Magnetic moments of Hf9W4Co (P63/mmc)

The starting structure is Materials Project mp-1192784.

VASP relaxed the atoms and the lattice in PBE, with PBE PAW potentials (Co, Hf_pv, W_sv), a 520 eV cutoff, Gaussian smearing of 0.1 eV and 4×4×3 k-points along the computed cell's own vectors. The spins are collinear and spin–orbit coupling is left out, so no moment has an orbital part. An atom's moment is the part within a sphere round it, so the atoms' moments needn't add up to the cell's.

Computing times, on virtual CPUs of a shared Intel Xeon server
Method | k-points | Work | Runs | Total CPU time
PBE (VASP) | 4×4×3 | 1 cell of 28 atoms, relaxed | 3 | 4.4 h
A total includes any relaxation, mostly from another method's geometry, and further runs for band edges, spin states, other properties or references, whose cells and meshes can differ.

The PBE formation energy is against the pure elements, each relaxed by the same method, and has no fitted corrections. In a test on known compounds, such values lay typically 0.05 eV per atom from measured enthalpies, and over 0.18 in one case of ten. It doesn't show whether the crystal is stable against other compounds.

Net spin moment of the 28-atom cell: PBE gives 0.00 μB
Formation energy: PBE gives −0.145 eV/atom
Volume: PBE gives 19.77 Å³ per atom

In PBE the state given has no atom with a moment of 0.1 μB or more, and no gap or one of under 0.1 eV. Its spins started with sizes of 2.5 μB on Co. The crystal was first relaxed from a start with parallel spins, and one other pattern of signs was then tried at that geometry. That ended with much the same moments as the first. An order that wasn't tried may lie lower. The relaxation kept the symmetry of the atoms and their starting spins. Any distortions of under 0.02 Å were then averaged out.

The crystal is hexagonal (P63/mmc). Its 28-atom cell in extended XYZ format, in Å:
28
Lattice="8.6952 0 0 -4.3476 7.5303 0 0 0 8.4537" pbc="T T T"
Co 4.348 2.51 6.34
Co 0 5.02 2.113
Hf 4.348 4.505 7.948
Hf 2.62 1.513 7.948
Hf 6.075 1.513 7.948
Hf 0 3.025 0.506
Hf 1.728 6.018 0.506
Hf -1.728 6.018 0.506
Hf 0 3.025 3.721
Hf 1.728 6.018 3.721
Hf -1.728 6.018 3.721
Hf 4.348 4.505 4.733
Hf 2.62 1.513 4.733
Hf 6.075 1.513 4.733
Hf 0 6.894 6.34
Hf -1.622 4.084 6.34
Hf 1.622 4.084 6.34
Hf 4.348 0.637 2.113
Hf 5.97 3.447 2.113
Hf 2.725 3.447 2.113
W 0 1.687 6.34
W 2.887 6.687 6.34
W -2.887 6.687 6.34
W 4.348 5.844 2.113
W 1.461 0.843 2.113
W 7.235 0.843 2.113
W 0 0 0
W 0 0 4.227

Spin moments in μB, in the same order of atoms:
PBE: 0.00 0.00 0.00 0.00 0.00 0.00 0.00 0.00 0.00 0.00 0.00 0.00 0.00 0.00 0.00 0.00 0.00 0.00 0.00 0.00 0.00 0.00 0.00 0.00 0.00 0.00 0.00 0.00